Monoclinic Sn3GeTe2Se2 from first principles

This crystal was modelled from GeTe (R3m) by replacing 75% of the Ge by Sn in an ordered pattern, then replacing 50% of the Te by Se in an ordered pattern.

PBEsol: plane-wave DFT (VASP), gave the structure
PET-OMat-S: machine-learned potential, relaxed for itself

Computing times, on virtual CPUs of a shared server
Method | k-points | One run
PBEsol (VASP) | 4×4×4 | not given
r2SCAN (GPAW) | 4×4×4 | 5.3 min on 4 CPUs
HSE06 (VASP) | 3×3×3 | not given
PET-OMat-S | n/a | under 1 s on 1 CPU
One run is the wall time to compute the 8-atom cell from scratch, at fixed geometry with those k-points, plus any analysis of its bands, orbitals and charges, which differs between methods.

The crystal is monoclinic (Cm). Its primitive cell in POSCAR format:
Sn3GeTe2Se2
1.0
0 5.0068 3.5524
-4.2569 2.4619 -3.4971
-4.2569 -2.4619 3.4971
Ge Sn Se Te
1 3 2 2
Direct
0.0347 0.0094 0.9906
0.0124 0.5127 0.4873
0.4859 0.9994 0.5002
0.4859 0.4998 0.0006
0.4825 0.5163 0.4837
0.4551 0.0116 0.9884
0.9797 0.5195 0.9847
0.9797 0.0153 0.4805

Ge has 1 Se at 2.58 and 4 Te at 2.97 to 3.10 Å.

Property | PBEsol | PET-OMat-S
Formation energy (eV/atom) | −0.288 | −0.304
Volume per atom (Å³) | 27.94 | 30.41
Bulk modulus (GPa) | n/a | 26

It has no band gap in PBEsol.

At 0 K, PET-OMat-S finds no imaginary vibration in a supercell of 64 atoms.